Relaxed structures: In3GaN4

Biaxial strain was applied to In3GaN4 in the (0001) plane. Positive strain is tensile. The atoms and the rest of the lattice relaxed, so that the only stress is the imposed one.

In3GaN4 (P3m1), relaxed in PBEsol+D3(BJ) (GPAW):
{"group": "P3m1", "cell": {"a": 3.43, "c": 11.175}, "sites": [["Ga", "1a", 0, 0, 0.2477], ["In", "1a", 0, 0, 0.7493], ["In", "1b", "1/3", "2/3", 0.0078], ["In", "1b", "1/3", "2/3", 0.4907], ["N", "1a", 0, 0, 0.073], ["N", "1a", 0, 0, 0.5581], ["N", "1b", "1/3", "2/3", 0.2976], ["N", "1b", "1/3", "2/3", 0.8165]]}

In3GaN4 (P3m1), +0.5% biaxial strain in the (0001) plane, relaxed in PBEsol (VASP):
{"group": "P3m1", "cell": {"a": 3.465, "c": 11.202}, "sites": [["Ga", "1a", 0, 0, 0.247], ["In", "1a", 0, 0, 0.7498], ["In", "1b", "1/3", "2/3", 0.0092], ["In", "1b", "1/3", "2/3", 0.4903], ["N", "1a", 0, 0, 0.0747], ["N", "1a", 0, 0, 0.5574], ["N", "1b", "1/3", "2/3", 0.2958], ["N", "1b", "1/3", "2/3", 0.8167]]}

In3GaN4 (P3m1), +1% biaxial strain in the (0001) plane, relaxed in PBEsol (VASP):
{"group": "P3m1", "cell": {"a": 3.482, "c": 11.162}, "sites": [["Ga", "1a", 0, 0, 0.2471], ["In", "1a", 0, 0, 0.7503], ["In", "1b", "1/3", "2/3", 0.0096], ["In", "1b", "1/3", "2/3", 0.4909], ["N", "1a", 0, 0, 0.0741], ["N", "1a", 0, 0, 0.557], ["N", "1b", "1/3", "2/3", 0.2955], ["N", "1b", "1/3", "2/3", 0.8162]]}

In3GaN4 (P3m1), +1.5% biaxial strain in the (0001) plane, relaxed in PBEsol (VASP):
{"group": "P3m1", "cell": {"a": 3.5, "c": 11.123}, "sites": [["Ga", "1a", 0, 0, 0.2473], ["In", "1a", 0, 0, 0.7508], ["In", "1b", "1/3", "2/3", 0.0101], ["In", "1b", "1/3", "2/3", 0.4914], ["N", "1a", 0, 0, 0.0736], ["N", "1a", 0, 0, 0.5566], ["N", "1b", "1/3", "2/3", 0.2952], ["N", "1b", "1/3", "2/3", 0.8158]]}

In3GaN4 (P3m1), +1.5% biaxial strain in the (0001) plane, relaxed in PBEsol+D3(BJ) (GPAW):
{"group": "P3m1", "cell": {"a": 3.482, "c": 11.044}, "sites": [["Ga", "1a", 0, 0, 0.2485], ["In", "1a", 0, 0, 0.751], ["In", "1b", "1/3", "2/3", 0.0095], ["In", "1b", "1/3", "2/3", 0.4925], ["N", "1a", 0, 0, 0.0713], ["N", "1a", 0, 0, 0.5567], ["N", "1b", "1/3", "2/3", 0.2965], ["N", "1b", "1/3", "2/3", 0.815]]}

In3GaN4 (P3m1), +1.5% biaxial strain in the (0001) plane, relaxed in r2SCAN (VASP):
{"group": "P3m1", "cell": {"a": 3.511, "c": 11.142}, "sites": [["Ga", "1a", 0, 0, 0.247], ["In", "1a", 0, 0, 0.7511], ["In", "1b", "1/3", "2/3", 0.0104], ["In", "1b", "1/3", "2/3", 0.4917], ["N", "1a", 0, 0, 0.0733], ["N", "1a", 0, 0, 0.5565], ["N", "1b", "1/3", "2/3", 0.2951], ["N", "1b", "1/3", "2/3", 0.8157]]}

In3GaN4 (P3m1), +1.5% biaxial strain in the (0001) plane, other dimensions held, relaxed in PBEsol (VASP):
{"group": "P3m1", "cell": {"a": 3.5, "c": 11.241}, "sites": [["Ga", "1a", 0, 0, 0.2468], ["In", "1a", 0, 0, 0.7503], ["In", "1b", "1/3", "2/3", 0.0095], ["In", "1b", "1/3", "2/3", 0.4909], ["N", "1a", 0, 0, 0.0741], ["N", "1a", 0, 0, 0.5572], ["N", "1b", "1/3", "2/3", 0.2957], ["N", "1b", "1/3", "2/3", 0.8163]]}
